Relaxed structures: SnGe

The amount of In in strained SnGe was varied, by putting it in place of one Sn atom (site 2 of 4) in cells of 32 and 8 atoms. In each cell the atoms and the lattice normal to the strained plane relaxed.

SnGe (P3m1), under +1% of biaxial strain in the (0001) plane, relaxed in PBEsol (GPAW):
{"group": "P3m1", "cell": {"a": 4.346, "c": 14.19}, "sites": [["Ge", "1a", 0, 0, 0.2921], ["Ge", "1a", 0, 0, 0.4679], ["Ge", "1a", 0, 0, 0.9702], ["Ge", "1c", "2/3", "1/3", 0.5182], ["Sn", "1a", 0, 0, 0.784], ["Sn", "1c", "2/3", "1/3", 0.0312], ["Sn", "1c", "2/3", "1/3", 0.2311], ["Sn", "1c", "2/3", "1/3", 0.7052]]}

SnGe (P3m1), under +1% of biaxial strain in the (0001) plane, relaxed in LDA (ABINIT):
{"group": "P3m1", "cell": {"a": 4.346, "c": 14.013}, "sites": [["Ge", "1a", 0, 0, 0.2915], ["Ge", "1a", 0, 0, 0.468], ["Ge", "1a", 0, 0, 0.971], ["Ge", "1c", "2/3", "1/3", 0.5179], ["Sn", "1a", 0, 0, 0.7837], ["Sn", "1c", "2/3", "1/3", 0.0304], ["Sn", "1c", "2/3", "1/3", 0.2316], ["Sn", "1c", "2/3", "1/3", 0.7059]]}

SnGe (P3m1), under +1% of biaxial strain in the (0001) plane, relaxed in r2SCAN (VASP):
{"group": "P3m1", "cell": {"a": 4.346, "c": 14.296}, "sites": [["Ge", "1a", 0, 0, 0.2931], ["Ge", "1a", 0, 0, 0.4675], ["Ge", "1a", 0, 0, 0.9694], ["Ge", "1c", "2/3", "1/3", 0.5184], ["Sn", "1a", 0, 0, 0.784], ["Sn", "1c", "2/3", "1/3", 0.0316], ["Sn", "1c", "2/3", "1/3", 0.2313], ["Sn", "1c", "2/3", "1/3", 0.7046]]}

In substituting for Sn (site 2 of 4) in SnGe (P3m1), under +1% of biaxial strain in the (0001) plane, 6.25% In, spin-polarized, relaxed in PBEsol (GPAW):
{"group": "P3m1", "cell": {"a": 8.692, "c": 14.236}, "sites": [["Ge", "1a", 0, 0, 0.52], ["Ge", "1c", "2/3", "1/3", 0.2914], ["Ge", "1c", "2/3", "1/3", 0.4667], ["Ge", "1c", "2/3", "1/3", 0.9731], ["Ge", "3d", 0.0013, 0.5006, 0.5167], ["Ge", "3d", 0.1658, 0.3317, 0.2926], ["Ge", "3d", 0.166, 0.3319, 0.4676], ["Ge", "3d", 0.1674, 0.3348, 0.9693], ["In", "1c", "2/3", "1/3", 0.7918], ["Sn", "1a", 0, 0, 0.0294], ["Sn", "1a", 0, 0, 0.2292], ["Sn", "1a", 0, 0, 0.707], ["Sn", "3d", 0.0001, 0.5, 0.0332], ["Sn", "3d", 0.0014, 0.5007, 0.2321], ["Sn", "3d", 0.1693, 0.3386, 0.7834], ["Sn", "3d", 0.5041, 0.0083, 0.7022]]}

In substituting for Sn (site 2 of 4) in SnGe (P3m1), under +1% of biaxial strain in the (0001) plane, 6.25% In, spin-polarized, relaxed in r2SCAN (VASP):
{"group": "P3m1", "cell": {"a": 8.692, "c": 14.339}, "sites": [["Ge", "1a", 0, 0, 0.5196], ["Ge", "1c", "2/3", "1/3", 0.2925], ["Ge", "1c", "2/3", "1/3", 0.4665], ["Ge", "1c", "2/3", "1/3", 0.9723], ["Ge", "3d", 0.0013, 0.5007, 0.5171], ["Ge", "3d", 0.166, 0.332, 0.2934], ["Ge", "3d", 0.1661, 0.3322, 0.4671], ["Ge", "3d", 0.1673, 0.3346, 0.9689], ["In", "1c", "2/3", "1/3", 0.7916], ["Sn", "1a", 0, 0, 0.0299], ["Sn", "1a", 0, 0, 0.2296], ["Sn", "1a", 0, 0, 0.706], ["Sn", "3d", 0.0013, 0.5006, 0.232], ["Sn", "3d", 0.1688, 0.3377, 0.7838], ["Sn", "3d", 0.5001, 0.0001, 0.0332], ["Sn", "3d", 0.5036, 0.0071, 0.7019]]}

In substituting for Sn (site 2 of 4) in SnGe (P3m1), under +1% of biaxial strain in the (0001) plane, 6.25% In, spin-polarized, relaxed in LDA (CP2K):
{"group": "P3m1", "cell": {"a": 8.692, "c": 13.948}, "sites": [["Ge", "1a", 0, 0, 0.5198], ["Ge", "1c", "2/3", "1/3", 0.2912], ["Ge", "1c", "2/3", "1/3", 0.4677], ["Ge", "1c", "2/3", "1/3", 0.9724], ["Ge", "3d", 0.0019, 0.5009, 0.5177], ["Ge", "3d", 0.166, 0.3321, 0.2916], ["Ge", "3d", 0.1662, 0.3324, 0.4677], ["Ge", "3d", 0.1672, 0.3344, 0.9697], ["In", "1c", "2/3", "1/3", 0.7883], ["Sn", "1a", 0, 0, 0.0291], ["Sn", "1a", 0, 0, 0.2298], ["Sn", "1a", 0, 0, 0.7084], ["Sn", "3d", 0.0012, 0.5006, 0.2322], ["Sn", "3d", 0.1684, 0.3367, 0.782], ["Sn", "3d", 0.5002, 0.0005, 0.0323], ["Sn", "3d", 0.5023, 0.0046, 0.7047]]}

In substituting for Sn (site 2 of 4) in SnGe (P3m1), under +1% of biaxial strain in the (0001) plane, 25% In, relaxed in PBEsol (GPAW):
8
Lattice="2.1731 3.7639 0 -4.3462 0 0 0 0 14.4042" pbc="T T T"
Sn 0 2.509 0.491
Sn 0 2.509 3.331
Ge 0 0 4.205
Ge 0 0 6.698
Ge 0 2.509 7.43
Sn 0 2.509 10.061
In 0 0 11.397
Ge 0 0 14.005

In substituting for Sn (site 2 of 4) in SnGe (P3m1), under +1% of biaxial strain in the (0001) plane, 25% In, relaxed in LDA (ABINIT):
8
Lattice="2.1731 3.7639 0 -4.3462 0 0 0 0 14.2074" pbc="T T T"
Sn 0 2.509 0.47
Sn 0 2.509 3.293
Ge 0 0 4.142
Ge 0 0 6.613
Ge 0 2.509 7.332
Sn 0 2.509 9.942
In 0 0 11.225
Ge 0 0 13.812

In substituting for Sn (site 2 of 4) in SnGe (P3m1), under +1% of biaxial strain in the (0001) plane, 25% In, relaxed in r2SCAN (VASP):
8
Lattice="2.1731 3.7639 0 -4.3462 0 0 0 0 14.506" pbc="T T T"
Sn 0 2.509 0.495
Sn 0 2.509 3.354
Ge 0 0 4.246
Ge 0 0 6.739
Ge 0 2.509 7.486
Sn 0 2.509 10.123
In 0 0 11.481
Ge 0 0 14.101
